Trigonal Y3ScC2 from first principles

Y3ScC2 was built from Y2C (R-3m) by replacing 25% of the Y by Sc in an ordered pattern.

The geometry is from r2SCAN (our DFT code, 500 eV cutoff) under symmetry constraints. Values from the hybrid HSE06 (our DFT code) and PBEsol (our DFT code) follow a separate relaxation.

Computing times, on virtual CPUs of a shared AMD EPYC server
Method | k-points | One run
r2SCAN (our DFT code) | 5×5×5 | 43 s on 1 CPU
PBEsol (our DFT code) | 5×5×5 | 18 s on 1 CPU
SCAN (VASP) | 5×5×5 | not given
MS-B86bl (VASP) | 5×5×5 | not given
HSE06 (our DFT code) | 5×5×5 | 70 s on 6 CPUs
HSE12s (our DFT code) | 5×5×5 | 69 s on 6 CPUs
One run is the wall time to compute the 12-atom cell from scratch, at fixed geometry with those k-points, plus any analysis of its bands, orbitals and charges, which differs between methods.

The formation energy's elemental references include diamond-cubic C. HSE06 tends to make a metal's bands too wide and its moments too large, so a GGA is often nearer to measurement. The density of states is a broadened average over interpolated bands, and can be 20% or more from the value at the Fermi level itself.

data_Y3ScC2
_symmetry_space_group_name_H-M 'R-3m'
_symmetry_Int_Tables_number 166
_cell_length_a 7.092
_cell_length_b 7.092
_cell_length_c 18.032
_cell_angle_alpha 90
_cell_angle_beta 90
_cell_angle_gamma 120
loop_
_atom_site_label
_atom_site_fract_x
_atom_site_fract_y
_atom_site_fract_z
C1 0 0 0
C2 0 0.5 0
Sc1 0 0 0.271
Y1 0.1652 0.3304 0.0765

Formation energy (eV/atom): r2SCAN gives −0.493, HSE06 gives −0.451, PBEsol gives −0.359
Volume per atom (Å³): r2SCAN gives 21.82, HSE06 gives 21.69, PBEsol gives 21.07
Bulk modulus (GPa): HSE06 gives 72, PBEsol gives 65
Density of states within 0.4 eV of E_F (states/eV per atom): r2SCAN gives 0.70, HSE06 gives 0.51, PBEsol gives 0.82
Shear modulus (GPa): HSE06 gives 39, PBEsol gives 29
Debye temperature from elasticity (K): HSE06 gives 357, PBEsol gives 308

It has no band gap in r2SCAN, and the states at the Fermi level are mainly Y d and Sc d. It has none in HSE06 or HSE12s either.

At 0 K, r2SCAN finds no imaginary vibration at the zone centre. Its r2SCAN energy of mixing from Y2C and Sc2C in the R-3m structure is +20 meV/atom.